Orthorhombic CsLi2Sb from first principles

The starting structure is a calculated one, made by putting other elements into a structure from the Materials Project or the Crystallography Open Database and relaxing it with the learned potential PET-OMat.

Method
Structure relaxed by PBEsol in the program VASP. Also run on that structure: the hybrid HSE06 (VASP). Relaxed separately: the machine-learned potential PET-OMat-S.

Computing times, on virtual CPUs of a shared AMD EPYC server
Method | k-points | One run
PBEsol (VASP) | 6×4×4 | 1.9 min on 1 CPU
r2SCAN (VASP) | 6×4×4 | 6.8 min on 1 CPU
mTASK (VASP) | 6×4×4 | 21 min on 1 CPU
DD-RSH-CAM (VASP) | 3×2×2 | 3.2 min on 2 CPUs
HSE06 (VASP) | 3×2×2 | 3.2 min on 2 CPUs
PET-OMat-S | n/a | under 1 s on 1 CPU
One run is the wall time to compute the 8-atom cell from scratch, at fixed geometry with those k-points, plus any analysis of its bands, orbitals and charges, which differs between methods. One run of DD-RSH-CAM (VASP) leaves out the run for its permittivity.

Spin-orbit coupling is left out of the properties listed below, though the crystal holds Sb.

Properties
Property | Method and value
Band gap (eV) | PBEsol gives 0.87, HSE06 gives 1.53
Formation energy (eV/atom) | PBEsol gives −0.581, PET-OMat-S gives −0.574
Volume per atom (Å³) | PBEsol gives 30.78, PET-OMat-S gives 32.23
Bulk modulus (GPa) | PBEsol gives 17, PET-OMat-S gives 15
Harmonic-mean electron mass (m_e) | PBEsol gives 0.237
Shear modulus (GPa) | PBEsol gives 10, PET-OMat-S gives 9

In PBEsol the gap is direct; the valence edge is mainly Sb p; the conduction edge is mainly Sb s and Cs s. mTASK in the program VASP disagrees on the band gap, giving 3.20 eV.

Stability
At 0 K, PBEsol finds no imaginary vibration at the zone centre.

Structure
The crystal is orthorhombic (Pmmn). Its primitive cell in POSCAR format:
CsLi2Sb
1.0
4.779 0 0
0 7.4256 0
0 0 6.9389
Li Sb Cs
4 2 2
Direct
0.5 0.3126 0.582
0 0.1874 0.418
0.5 0.6874 0.582
0 0.8126 0.418
0.5 0 0.3579
0 0.5 0.6421
0.5 0.5 0.1019
0 0 0.8981